Computed properties of MgCuH3F (Amm2)

MgCuH3F was modelled from MgHgH3F (Amm2; itself made from MgH2 by substitution) by replacing Hg by Cu.

PBEsol: plane-wave DFT, gave the structure
PET-MAD-S 1.6: machine-learned potential, relaxed for itself
r2SCAN: meta-GGA DFT, relaxed for itself

Computing times, on virtual CPUs of a shared Intel Xeon (Granite Rapids) server
Method | k-points | One run
PBEsol | 13×8×8 | 39 s on 1 CPU
r2SCAN | 13×8×8 | 50 s on 1 CPU
PET-MAD-S 1.6 | n/a | under 1 s on 1 CPU
One run is the wall time to compute the 6-atom cell from scratch, at fixed geometry with those k-points, plus any analysis of its bands, orbitals and charges, which differs between methods.

A machine-learned potential finds that this structure, once disturbed, distorts and gains at least 75 meV per atom. The density of states is a broadened average over interpolated bands, and can be 20% or more from the value at the Fermi level itself.

Property | PBEsol | PET-MAD-S 1.6 | r2SCAN
Formation energy (eV/atom) | −0.627 | −0.671 | −0.696
Volume per atom (Å³) | 9.88 | 9.52 | 9.92
Bulk modulus (GPa) | 39 | 48 | n/a
Density of states at E_F (states/eV per atom) | 0.09 | n/a | 0.07
Shear modulus (GPa) | 15 | 24 | n/a
Highest phonon at Γ (cm⁻¹) | 1430 | 1437 | n/a

It has no band gap in PBEsol, and the states at the Fermi level are mainly H s and Cu d.

At 0 K, PBEsol finds no imaginary vibration at the zone centre.

The crystal is orthorhombic (Amm2). Its primitive cell in JSON:
{"lattice_angstrom": [[2.7178, 0.0, 0.0], [0.0, 3.1596, 3.4518], [0.0, -3.1596, 3.4518]], "species": ["H", "H", "H", "F", "Mg", "Cu"], "fractional": [[0.0, 0.7091, 0.7091], [0.5, 0.8403, 0.1443], [0.5, 0.1443, 0.8403], [0.0, 0.3281, 0.3281], [0.5, 0.5164, 0.5164], [0.0, 0.9617, 0.9617]]}